Crystal record: NbWGe (P-62m)

NbWGe was built from TiWGe (P-62m; itself made from TiCoSi by substitution) by replacing Ti by Nb.

The geometry is from r2SCAN (our DFT code, 500 eV cutoff) under symmetry constraints. Values from PBEsol (our DFT code) follow a separate relaxation.

Computing times, on virtual CPUs of a shared Intel Xeon server
Method | k-points | One run
r2SCAN (our DFT code) | 5×5×10 | 2.2 min on 1 CPU
PBEsol (our DFT code) | 5×5×10 | 70 s on 1 CPU
revTPSS (VASP) | 5×5×10 | not given
HSE06 (our DFT code) | 5×5×10 | 3.2 min on 6 CPUs
HSE03 (our DFT code) | 5×5×10 | 3.6 min on 6 CPUs
PBEsol+DMFT (w2dynamics) | 12×6×6 | not given
One run is the wall time to compute the 9-atom cell from scratch, at fixed geometry with those k-points, plus any analysis of its bands, orbitals and charges, which differs between methods. DMFT's k-points and times are for primitive cells, which can have fewer atoms, and one run covers its bands and all the iterations of its loop.

The resistivity is only the part that phonons cause in a perfect, ordered crystal, by the Boltzmann equation with harmonic phonons and no thermal expansion. In tests, half of 74 compounds measured 1.1 to 2 times r2SCAN's value, or 1.2 to 2.1 times PBEsol's, in part from their defects. A quarter measured more, carbides often several times as much, and a few about a third less than was computed. Spin-orbit coupling is left out, and can matter with W: in tests with Ta, W, Re, Ir and Pt, leaving it out put the resistivity 4 to 36% low. The mean over directions is the inverse of the mean conductivity, and is near a polycrystal's value.

Hexagonal, P-62m (No. 189), with a = 7.052 Å, c = 3.353 Å
Nb 3g (0, 0.3995, 1/2)
Ge 2c (1/3, 2/3, 0), 1b (0, 0, 1/2)
W 3f (0, 0.7381, 0)

At 0 K, r2SCAN finds no imaginary vibration in a supercell of 144 atoms.

Property | r2SCAN | PBEsol
Formation energy (eV/atom) | −0.213 | −0.242
Volume per atom (Å³) | 16.04 | 15.80
Resistivity from phonons at 300 K (mean over directions), in μΩ cm | 87 | 78
Bulk modulus (GPa) | n/a | 234

It has no band gap in r2SCAN, and the states at the Fermi level are mainly W d and Nb d. It has none in HSE06 or HSE03 either. Dynamical mean-field theory (PBEsol+DMFT in w2dynamics; U = 3 eV and J = 0.48 eV on Nb d) describes the paramagnet at 600 K. Such results depend on U and J. The paramagnet is a Fermi liquid. It has a mass enhancement of 1.0 and no large unscreened d moment.